Tetragonal SrAu2As2 from first principles

SrAu2As2 was built from SrPt2As2 (P4/nmm) by replacing Pt by Au.

How was it computed?
VASP relaxed the cell in PBEsol, with PBE PAW potentials (As, Sr_sv, Au), a 450 eV cutoff, Gaussian smearing of 0.1 eV. A copy was also relaxed with the machine-learned potential SevenNet-l3i5.

Computing times, on virtual CPUs of a shared server
Method | k-points | One run
PBEsol (VASP) | 8×8×4 | 2.5 min on 2 CPUs
SCAN (VASP) | 8×8×4 | 3.2 min on 6 CPUs
SevenNet-l3i5 | n/a | under 1 s on 1 CPU
One run is the wall time to compute the 10-atom cell from scratch, at fixed geometry with those k-points, plus any analysis of its bands, orbitals and charges, which differs between methods.

The density of states is a broadened average over interpolated bands, and can be 20% or more from the value at the Fermi level itself.

What does the calculation predict?
Method | Formation energy (eV/atom) | Volume per atom (Å³) | Density of states at E_F (states/eV per atom)
PBEsol | −0.530 | 21.62 | 0.36
SevenNet-l3i5 | −0.497 | 22.90 | n/a

It has no band gap in PBEsol.

What is known of its stability?
At 0 K, SevenNet-l3i5 finds it unstable, with imaginary vibration at the zone centre (down to 36i cm⁻¹).

Where are the atoms?
The crystal is tetragonal (P4/nmm). Its primitive cell in JSON:
{"lattice_angstrom": [[0.0, 0.0, 4.5145], [-4.5145, 0.0, 0.0], [0.0, -10.6097, 0.0]], "species": ["As", "As", "As", "As", "Sr", "Sr", "Au", "Au", "Au", "Au"], "fractional": [[0.0, 0.5, 0.8666], [0.5, 0.0, 0.1334], [0.5, 0.5, 0.5], [0.0, 0.0, 0.5], [0.0, 0.5, 0.247], [0.5, 0.0, 0.753], [0.5, 0.5, 0.0], [0.0, 0.0, 0.0], [0.0, 0.5, 0.6304], [0.5, 0.0, 0.3696]]}